Crystal record: Ba4SiGeO8 (Pmn21)

Ba4SiGeO8 was modelled from Ba2SiO4 (Pnma) by replacing 50% of the Si by Ge in an ordered pattern.

HSE06: hybrid DFT (our DFT code), gave the structure
r2SCAN: meta-GGA DFT (our DFT code), relaxed for itself
DD-RSH-CAM+SOC: dielectric-dependent hybrid DFT (our DFT code), at the HSE06 geometry
SevenNet-0: machine-learned potential, relaxed for itself

Computing times, on virtual CPUs of a shared AMD EPYC server
Method | k-points | One run
HSE06 (our DFT code) | 2×3×2 | 1.7 min on 2 CPUs
r2SCAN (our DFT code) | 3×4×2 | 61 s on 2 CPUs
r2SCAN-L (VASP) | 3×4×2 | not given
r2SCAN+rVV10 (our DFT code) | 3×4×2 | 41 s on 2 CPUs
DD-RSH-CAM+SOC (our DFT code) | 2×2×1 | 2.8 min on 4 CPUs
SevenNet-0 | n/a | under 1 s on 1 CPU
One run is the wall time to compute the 28-atom cell from scratch, at fixed geometry with those k-points, plus any analysis of its bands, orbitals and charges, which differs between methods. One run of DD-RSH-CAM+SOC (our DFT code) leaves out the run for its permittivity. Semilocal runs correct the energies, forces and stresses of HSE06 (our DFT code) for a coarse k-mesh, and a single run's time leaves them out.

DD-RSH-CAM is a range-separated dielectric-dependent hybrid on PBE, with full exact exchange at short range and a share 1/ε∞ at long range. Its range is here the published mean, and isn't fitted. By the cell's electronic permittivity in r2SCAN, 1/ε∞ is 29.4%. The HSE06 k-mesh is coarse, which can put its gap about 0.05 eV off.

Orthorhombic, Pmn21 (No. 31), with a = 5.879 Å, b = 7.537 Å, c = 10.439 Å
O 2a (0, 0.938, 0.5784), 2a (0, 0.443, 0.9317), 2a (0, 0.258, 0.4192), 2a (0, 0.743, 0.0772), 4b (0.255, 0.058, 0.8491), 4b (0.229, 0.449, 0.1485)
Ge 2a (0, 0.027, 0.4214)
Si 2a (0, 0.526, 0.0784)
Ba 2a (0, 0.751, 0.8033), 2a (0, 0.258, 0.6962), 2a (0, 0.091, 0.0761), 2a (0, 0.591, 0.4228)

Si has 4 O at 1.63 to 1.65 Å; Ge has 4 O at 1.74 to 1.77 Å.

Property | HSE06 | r2SCAN | DD-RSH-CAM+SOC | SevenNet-0
Band gap (eV) | 6.07 | 5.16 | 7.83 | n/a
Formation energy (eV/atom) | −2.817 | −2.987 | n/a | −2.767
Volume per atom (Å³) | 16.52 | 16.46 | n/a | 17.19
Harmonic-mean electron mass (m_e) | n/a | 0.481 | n/a | n/a

In HSE06 the gap is direct.

At 0 K, HSE06 finds no imaginary vibration at the zone centre, though PBEsol in our DFT code finds it unstable against strain.